Relaxed structures: Hf4SnS7Se3

In Hf4SnS7Se3, every Hf atom was replaced by Ti or Zr. Each began in the structure of Hf4SnS7Se3, and the atoms and the lattice relaxed within its symmetry.

Hf4SnS7Se3 (P3m1), relaxed in rev-vdW-DF2 (VASP):
{"group": "P3m1", "cell": {"a": 3.667, "c": 29.76}, "sites": [["Hf", "1a", 0, 0, 0.0005], ["Hf", "1a", 0, 0, 0.2033], ["Hf", "1a", 0, 0, 0.3978], ["Hf", "1a", 0, 0, 0.6006], ["S", "1b", "1/3", "2/3", 0.2513], ["S", "1b", "1/3", "2/3", 0.4458], ["S", "1b", "1/3", "2/3", 0.6477], ["S", "1c", "2/3", "1/3", 0.1552], ["S", "1c", "2/3", "1/3", 0.3498], ["S", "1c", "2/3", "1/3", 0.7458], ["S", "1c", "2/3", "1/3", 0.9533], ["Se", "1b", "1/3", "2/3", 0.0554], ["Se", "1b", "1/3", "2/3", 0.8516], ["Se", "1c", "2/3", "1/3", 0.5457], ["Sn", "1a", 0, 0, 0.7961]]}

Ti4SnS7Se3 (P3m1), relaxed in rev-vdW-DF2 (VASP):
{"group": "P3m1", "cell": {"a": 3.497, "c": 29.084}, "sites": [["S", "1b", "1/3", "2/3", 0.2523], ["S", "1b", "1/3", "2/3", 0.4437], ["S", "1b", "1/3", "2/3", 0.6434], ["S", "1c", "2/3", "1/3", 0.1572], ["S", "1c", "2/3", "1/3", 0.3487], ["S", "1c", "2/3", "1/3", 0.7427], ["S", "1c", "2/3", "1/3", 0.9574], ["Se", "1b", "1/3", "2/3", 0.0585], ["Se", "1b", "1/3", "2/3", 0.8554], ["Se", "1c", "2/3", "1/3", 0.5425], ["Sn", "1a", 0, 0, 0.796], ["Ti", "1a", 0, 0, 0.0034], ["Ti", "1a", 0, 0, 0.2048], ["Ti", "1a", 0, 0, 0.3961], ["Ti", "1a", 0, 0, 0.5977]]}

Zr4SnS7Se3 (P3m1), relaxed in rev-vdW-DF2 (VASP):
{"group": "P3m1", "cell": {"a": 3.698, "c": 29.651}, "sites": [["S", "1b", "1/3", "2/3", 0.2516], ["S", "1b", "1/3", "2/3", 0.4466], ["S", "1b", "1/3", "2/3", 0.6486], ["S", "1c", "2/3", "1/3", 0.1545], ["S", "1c", "2/3", "1/3", 0.3494], ["S", "1c", "2/3", "1/3", 0.746], ["S", "1c", "2/3", "1/3", 0.9524], ["Se", "1b", "1/3", "2/3", 0.0557], ["Se", "1b", "1/3", "2/3", 0.8516], ["Se", "1c", "2/3", "1/3", 0.5454], ["Sn", "1a", 0, 0, 0.7961], ["Zr", "1a", 0, 0, 0], ["Zr", "1a", 0, 0, 0.2031], ["Zr", "1a", 0, 0, 0.398], ["Zr", "1a", 0, 0, 0.6011]]}

Ti4SnS7Se3 (P3m1), held on the lattice of Hf4SnS7Se3, relaxed in r2SCAN+D3(BJ) (VASP):
{"group": "P3m1", "cell": {"a": 3.668, "c": 29.93}, "sites": [["S", "1b", "1/3", "2/3", 0.2487], ["S", "1b", "1/3", "2/3", 0.4396], ["S", "1b", "1/3", "2/3", 0.6385], ["S", "1c", "2/3", "1/3", 0.1618], ["S", "1c", "2/3", "1/3", 0.3527], ["S", "1c", "2/3", "1/3", 0.7469], ["S", "1c", "2/3", "1/3", 0.9623], ["Se", "1b", "1/3", "2/3", 0.0549], ["Se", "1b", "1/3", "2/3", 0.8504], ["Se", "1c", "2/3", "1/3", 0.5459], ["Sn", "1a", 0, 0, 0.7961], ["Ti", "1a", 0, 0, 0.004], ["Ti", "1a", 0, 0, 0.2053], ["Ti", "1a", 0, 0, 0.3961], ["Ti", "1a", 0, 0, 0.5968]]}

Ti4SnS7Se3 (P3m1), held on the lattice of Hf4SnS7Se3, relaxed in rev-vdW-DF2 (VASP):
{"group": "P3m1", "cell": {"a": 3.668, "c": 29.753}, "sites": [["S", "1b", "1/3", "2/3", 0.2492], ["S", "1b", "1/3", "2/3", 0.4398], ["S", "1b", "1/3", "2/3", 0.6382], ["S", "1c", "2/3", "1/3", 0.161], ["S", "1c", "2/3", "1/3", 0.3515], ["S", "1c", "2/3", "1/3", 0.7457], ["S", "1c", "2/3", "1/3", 0.9629], ["Se", "1b", "1/3", "2/3", 0.0571], ["Se", "1b", "1/3", "2/3", 0.8522], ["Se", "1c", "2/3", "1/3", 0.544], ["Sn", "1a", 0, 0, 0.7963], ["Ti", "1a", 0, 0, 0.0049], ["Ti", "1a", 0, 0, 0.2052], ["Ti", "1a", 0, 0, 0.3956], ["Ti", "1a", 0, 0, 0.5964]]}
